Orthorhombic HfNbVTiSi8 from first principles

HfNbVTiSi8 was modelled from HfZr2TiSi8 (Amm2; itself made from TiSi2 by substitution) by replacing Zr by Nb, then making a 2 + 2 superlattice of Nb and V (100) planes (on the ordered crystal's own axes).

How was it computed?
We optimised the atoms and lattice with plane-wave PBEsol in VASP, keeping the symmetry. For comparison we relaxed it with the machine-learned potential SevenNet-l3i5.

Computing times, on virtual CPUs of a shared server
Method | k-points | One run
PBEsol (VASP) | 8×8×2 | 3.8 min on 12 CPUs
SevenNet-l3i5 | n/a | 1.5 s on 1 CPU
One run is the wall time to compute the 24-atom cell from scratch, at fixed geometry with those k-points, plus any analysis of its bands, orbitals and charges, which differs between methods.

The density of states is a broadened average over interpolated bands, and can be 20% or more from the value at the Fermi level itself.

Where are the atoms?
The crystal is orthorhombic, Amm2 (No. 38), with a = 14.325 Å, b = 3.536 Å, c = 13.583 Å. Its sites are Si 2b (1/2, 0, 0.4291), 2a (0, 0, 0.4440), 4c (0.3826, 0, 0.5527), 4c (0.1241, 0, 0.5602), 2b (1/2, 0, 0.7535), 2a (0, 0, 0.7471), 4c (0.3778, 0, 0.2560), 4c (0.1247, 0, 0.2487), 4c (0.2548, 0, 0.4384), 4c (0.2541, 0, 0.7561); Ti 2b (1/2, 0, 0.1082), 2a (0, 0, 0.1043); V 4c (0.3772, 0, 0.8950); Nb 4c (0.1245, 0, 0.8962); Hf 4c (0.2542, 0, 0.1036).

What does the calculation predict?
Formation energy (eV/atom): PBEsol gives −0.532, SevenNet-l3i5 gives −0.501
Volume per atom (Å³): PBEsol gives 14.34, SevenNet-l3i5 gives 14.78
Bulk modulus (GPa): SevenNet-l3i5 gives 158
Density of states within 0.4 eV of E_F (states/eV per atom): PBEsol gives 0.46

It has no band gap in PBEsol.

What is known of its stability?
At 0 K, SevenNet-l3i5 finds it unstable, with imaginary vibration in a supercell of 48 atoms (down to 38i cm⁻¹).